Relaxed structures: Pt2AuCu5

One point defect at a time was put into Pt2AuCu5: Cu vacancy (next to 2 Au, 6 Cu and 4 Pt); Pt-on-Cu antisite (next to 2 Au, 6 Cu and 4 Pt); Pt vacancy. The perfect cell has 32 atoms. Its lattice was held, and the atoms relaxed.

Pt2AuCu5 (I4/mmm), relaxed in r2SCAN+SOC:
{"group": "I4/mmm", "cell": {"a": 5.453, "c": 7.137}, "sites": [["Au", "2b", 0, 0, 0.5], ["Cu", "2a", 0, 0, 0], ["Cu", "8f", 0.25, 0.25, 0.25], ["Pt", "4c", 0, 0.5, 0]]}

A neutral Cu vacancy (next to 2 Au, 6 Cu and 4 Pt) in Pt2AuCu5 (I4/mmm), 32-atom cell, relaxed in r2SCAN:
{"group": "C2/m", "cell": {"a": 16.216, "b": 7.728, "c": 7.728, "beta": 118.46}, "sites": [["Au", "4i", 0.121, 0, 0.8774], ["Au", "4i", 0.1253, 0.5, 0.3761], ["Cu", "2b", 0, 0.5, 0], ["Cu", "2c", 0, 0, 0.5], ["Cu", "2d", 0, 0.5, 0.5], ["Cu", "4e", 0.25, 0.25, 0], ["Cu", "4f", 0.25, 0.25, 0.5], ["Cu", "4i", 0.1243, 0.5, 0.8736], ["Cu", "4i", 0.1244, 0, 0.3728], ["Cu", "4i", 0.249, 0, 0.2486], ["Cu", "4i", 0.2494, 0.5, 0.2465], ["Cu", "8j", 0.0004, 0.2508, 0.25], ["Pt", "8j", 0.1235, 0.2489, 0.1242], ["Pt", "8j", 0.1253, 0.2486, 0.6265]]}

A neutral Cu vacancy (next to 2 Au, 6 Cu and 4 Pt) in Pt2AuCu5 (I4/mmm), 32-atom cell, relaxed in PBEsol:
{"group": "C2/m", "cell": {"a": 16.146, "b": 7.68, "c": 7.68, "beta": 118.4}, "sites": [["Au", "4i", 0.1211, 0, 0.8772], ["Au", "4i", 0.1253, 0.5, 0.376], ["Cu", "2b", 0, 0.5, 0], ["Cu", "2c", 0, 0, 0.5], ["Cu", "2d", 0, 0.5, 0.5], ["Cu", "4e", 0.25, 0.25, 0], ["Cu", "4f", 0.25, 0.25, 0.5], ["Cu", "4i", 0.1243, 0, 0.3727], ["Cu", "4i", 0.1244, 0.5, 0.8738], ["Cu", "4i", 0.249, 0, 0.2487], ["Cu", "4i", 0.2492, 0.5, 0.2463], ["Cu", "8j", 0.0003, 0.2508, 0.2504], ["Pt", "8j", 0.1232, 0.2485, 0.124], ["Pt", "8j", 0.1253, 0.2486, 0.6264]]}

A neutral Pt-on-Cu antisite (next to 2 Au, 6 Cu and 4 Pt) in Pt2AuCu5 (I4/mmm), 32-atom cell, relaxed in r2SCAN:
{"group": "C2/m", "cell": {"a": 16.216, "b": 7.728, "c": 7.728, "beta": 118.46}, "sites": [["Au", "4i", 0.1247, 0.5, 0.3752], ["Au", "4i", 0.1287, 0, 0.8747], ["Cu", "2b", 0, 0.5, 0], ["Cu", "2c", 0, 0, 0.5], ["Cu", "2d", 0, 0.5, 0.5], ["Cu", "4e", 0.25, 0.25, 0], ["Cu", "4f", 0.25, 0.25, 0.5], ["Cu", "4i", 0.1256, 0.5, 0.8746], ["Cu", "4i", 0.1259, 0, 0.3762], ["Cu", "4i", 0.248, 0, 0.7441], ["Cu", "4i", 0.2492, 0.5, 0.7488], ["Cu", "8j", 0.0004, 0.2503, 0.7522], ["Pt", "2a", 0, 0, 0], ["Pt", "8j", 0.1241, 0.2509, 0.6232], ["Pt", "8j", 0.1289, 0.2558, 0.1265]]}

A neutral Pt-on-Cu antisite (next to 2 Au, 6 Cu and 4 Pt) in Pt2AuCu5 (I4/mmm), 32-atom cell, relaxed in PBEsol:
{"group": "C2/m", "cell": {"a": 16.146, "b": 7.68, "c": 7.68, "beta": 118.4}, "sites": [["Au", "4i", 0.1248, 0.5, 0.3752], ["Au", "4i", 0.1285, 0, 0.8746], ["Cu", "2b", 0, 0.5, 0], ["Cu", "2c", 0, 0, 0.5], ["Cu", "2d", 0, 0.5, 0.5], ["Cu", "4e", 0.25, 0.25, 0], ["Cu", "4f", 0.25, 0.25, 0.5], ["Cu", "4i", 0.1256, 0.5, 0.8747], ["Cu", "4i", 0.1259, 0, 0.3764], ["Cu", "4i", 0.2481, 0, 0.7445], ["Cu", "4i", 0.2494, 0.5, 0.7489], ["Cu", "8j", 0.0003, 0.2503, 0.7519], ["Pt", "2a", 0, 0, 0], ["Pt", "8j", 0.1242, 0.2509, 0.6235], ["Pt", "8j", 0.1287, 0.2555, 0.1265]]}

A neutral Pt vacancy in Pt2AuCu5 (I4/mmm), 32-atom cell, relaxed in r2SCAN:
{"group": "Fmmm", "cell": {"a": 10.929, "b": 10.929, "c": 14.256}, "sites": [["Au", "8c", 0, 0.25, 0.25], ["Au", "8g", 0.2404, 0, 0], ["Cu", "8d", 0.25, 0, 0.25], ["Cu", "8h", 0, 0.2462, 0.5], ["Cu", "32p", 0.1209, 0.1246, 0.1227], ["Cu", "32p", 0.1268, 0.1238, 0.3753], ["Pt", "4b", 0, 0, 0.5], ["Pt", "8e", 0.25, 0.25, 0], ["Pt", "8f", 0.25, 0.25, 0.25], ["Pt", "8i", 0, 0, 0.2484]]}

A neutral Pt vacancy in Pt2AuCu5 (I4/mmm), 32-atom cell, relaxed in PBEsol:
{"group": "Fmmm", "cell": {"a": 10.861, "b": 10.861, "c": 14.203}, "sites": [["Au", "8c", 0, 0.25, 0.25], ["Au", "8g", 0.2413, 0, 0], ["Cu", "8d", 0.25, 0, 0.25], ["Cu", "8h", 0, 0.2467, 0.5], ["Cu", "32p", 0.1209, 0.1241, 0.1227], ["Cu", "32p", 0.1267, 0.1241, 0.3753], ["Pt", "4b", 0, 0, 0.5], ["Pt", "8e", 0.25, 0.25, 0], ["Pt", "8f", 0.25, 0.25, 0.25], ["Pt", "8i", 0, 0, 0.249]]}

A neutral Pt vacancy in Pt2AuCu5 (I4/mmm), 32-atom cell, relaxed in r2SCAN+SOC:
{"group": "Fmmm", "cell": {"a": 10.907, "b": 10.907, "c": 14.274}, "sites": [["Au", "8c", 0, 0.25, 0.25], ["Au", "8g", 0.2409, 0, 0], ["Cu", "8d", 0.25, 0, 0.25], ["Cu", "8h", 0, 0.2464, 0.5], ["Cu", "32p", 0.1211, 0.1244, 0.1226], ["Cu", "32p", 0.1267, 0.1239, 0.3752], ["Pt", "4b", 0, 0, 0.5], ["Pt", "8e", 0.25, 0.25, 0], ["Pt", "8f", 0.25, 0.25, 0.25], ["Pt", "8i", 0, 0, 0.2484]]}
